Cu4In3AuSn4 (I-42m)

Cu4In3AuSn4 was built from CuInSn (P42/mmc) by replacing 25% of the In by Au in an ordered pattern.

Our DFT code relaxed the cell in r2SCAN, with our DFT code's soft PAW datasets, plane waves to 500 eV, Gaussian smearing of 0.1 eV. A copy was also relaxed with PBEsol (our DFT code) and the machine-learned potential SevenNet-0.

Computing times, on virtual CPUs of a shared AMD EPYC server
Method | k-points | One run
r2SCAN (our DFT code) | 6×6×6 | 2.1 min on 1 CPU
PBEsol (our DFT code) | 6×6×6 | 93 s on 1 CPU
LAK (VASP) | 6×6×6 | not given
SevenNet-0 | n/a | under 1 s on 1 CPU
One run is the wall time to compute the 12-atom cell from scratch, at fixed geometry with those k-points, plus any analysis of its bands, orbitals and charges, which differs between methods.

The density of states is a broadened average over interpolated bands, and can be 20% or more from the value at the Fermi level itself.

Property | r2SCAN | PBEsol | SevenNet-0
Formation energy (eV/atom) | −0.006 | −0.032 | −0.021
Volume per atom (Å³) | 20.76 | 20.40 | 21.61
Bulk modulus (GPa) | n/a | 77 | n/a
Density of states within 0.4 eV of E_F (states/eV per atom) | 0.36 | 0.37 | n/a

It has no band gap in r2SCAN. With 7×7×7 k-points in place of 6×6×6, r2SCAN gives a density of states within 0.4 eV of E_F of 0.33 states/eV per atom.

At 0 K, r2SCAN finds no imaginary vibration at the zone centre, though SevenNet-0 finds a vibration that is very soft or unstable.

Tetragonal, I-42m (No. 121), with a = 6.284 Å, c = 12.615 Å
Cu 8i (0.247, 0.247, 0.3756)
Au 2a (0, 0, 0)
In 2b (0, 0, 1/2), 4e (0, 0, 0.2406)
Sn 4c (0, 1/2, 0), 4d (0, 1/2, 1/4)